Relaxed structures: W2S3Se

In W2S3Se, every W atom was replaced by Nb, Mo, Sn or Re. Each began in the structure of W2S3Se, and the atoms and the lattice relaxed within its symmetry.

Sn2S3Se (P3m1), unstable to distortion according to a learned potential, relaxed in PBE+D3(BJ) (GPAW):
{"group": "P3m1", "cell": {"a": 3.656, "c": 11.484}, "sites": [["S", "1b", "1/3", "2/3", 0.609], ["S", "1c", "2/3", "1/3", 0.1069], ["S", "1c", "2/3", "1/3", 0.3879], ["Se", "1b", "1/3", "2/3", 0.9001], ["Sn", "1b", "1/3", "2/3", 0.2491], ["Sn", "1c", "2/3", "1/3", 0.7469]]}

Sn2S3Se (P3m1), held on the lattice of W2S3Se, relaxed in PBE+D3(BJ) (GPAW) (doubtful):
{"group": "P3m1", "cell": {"a": 3.183, "c": 12.289}, "sites": [["S", "1b", "1/3", "2/3", 0.5928], ["S", "1c", "2/3", "1/3", 0.1101], ["S", "1c", "2/3", "1/3", 0.3931], ["Se", "1b", "1/3", "2/3", 0.9171], ["Sn", "1b", "1/3", "2/3", 0.253], ["Sn", "1c", "2/3", "1/3", 0.7339]]}
